Crystal record: Cd2GeSiO6 (R3)

This crystal was modelled from Zn2GeSiO6 (R3; itself made from ZnGeO3 by substitution) by replacing Zn by Cd.

How was it computed?
VASP relaxed the cell in PBEsol, with PBE PAW potentials (O, Si, Ge_d, Cd), a 520 eV cutoff, Gaussian smearing of 0.1 eV. That geometry also served for the hybrid HSE06@PBE (GPAW) and rSCAN (GPAW). A copy was also relaxed with the machine-learned potential MACE-MPA-0.

Computing times, on virtual CPUs of a shared server
Method | k-points | One run
PBEsol (VASP) | 8×8×8 | not given
rSCAN (GPAW) | 8×8×8 | 8 min on 8 CPUs
HSE06@PBE (GPAW) | 5×5×5 | 9.8 min on 8 CPUs
MACE-MPA-0 | n/a | under 1 s on 1 CPU
One run is the wall time to compute the 10-atom cell from scratch, at fixed geometry with those k-points, plus any analysis of its bands, orbitals and charges, which differs between methods.

Where are the atoms?
The crystal is trigonal, R3 (No. 146, hexagonal axes), with a = 5.019 Å, c = 15.005 Å. Its sites are O 9b (0.3388, 0.0633, 0.2361), 9b (0.3563, 0.2901, 0.0982); Si 3a (0, 0, 0.8389); Cd 3a (0, 0, 0.6322), 3a (0, 0, 0.3657); Ge 3a (0, 0, 0.1604). Cd has 6 O at 2.19 to 2.50 Å; Si has 6 O at 1.80 to 1.84 Å; Ge has 6 O at 1.89 to 1.93 Å.

What does the calculation predict?
Property | Method and value
Band gap (eV) | PBEsol gives 2.00, HSE06@PBE gives 3.67, rSCAN gives 2.64
Formation energy (eV/atom) | PBEsol gives −1.826, MACE-MPA-0 gives −1.852
Volume per atom (Å³) | PBEsol gives 10.91, MACE-MPA-0 gives 11.27
Bulk modulus (GPa) | MACE-MPA-0 gives 152
Harmonic-mean electron mass (m_e) | PBEsol gives 0.235

In PBEsol the gap is indirect; the valence edge is mainly O p; the conduction edge is mainly Cd s and O s.

What is known of its stability?
At 0 K, MACE-MPA-0 finds no imaginary vibration in a supercell of 80 atoms.